Relaxed structures: Pb5STe4

In Pb5STe4 at 1.5 GPa, every Pb atom was replaced by Ge, Cd or Sn. Each began in the structure of Pb5STe4, and the atoms and the lattice relaxed at 1.5 GPa within its symmetry.

Ge5STe4 (I4/mmm), at 1.5 GPa, relaxed in PBE (VASP):
{"group": "I4/mmm", "cell": {"a": 4.15, "c": 29.212}, "sites": [["Ge", "2a", 0, 0, 0], ["Ge", "4e", 0, 0, 0.2026], ["Ge", "4e", 0, 0, 0.409], ["S", "2b", 0, 0, 0.5], ["Te", "4e", 0, 0, 0.0993], ["Te", "4e", 0, 0, 0.3023]]}

Cd5STe4 (I4/mmm), at 1.5 GPa, relaxed in PBE (VASP):
{"group": "I4/mmm", "cell": {"a": 4.21, "c": 30.069}, "sites": [["Cd", "2a", 0, 0, 0], ["Cd", "4e", 0, 0, 0.203], ["Cd", "4e", 0, 0, 0.4113], ["S", "2b", 0, 0, 0.5], ["Te", "4e", 0, 0, 0.0968], ["Te", "4e", 0, 0, 0.3037]]}

Sn5STe4 (I4/mmm), at 1.5 GPa, relaxed in PBE (VASP):
{"group": "I4/mmm", "cell": {"a": 4.42, "c": 31.106}, "sites": [["S", "2b", 0, 0, 0.5], ["Sn", "2a", 0, 0, 0], ["Sn", "4e", 0, 0, 0.2018], ["Sn", "4e", 0, 0, 0.4081], ["Te", "4e", 0, 0, 0.0998], ["Te", "4e", 0, 0, 0.3026]]}
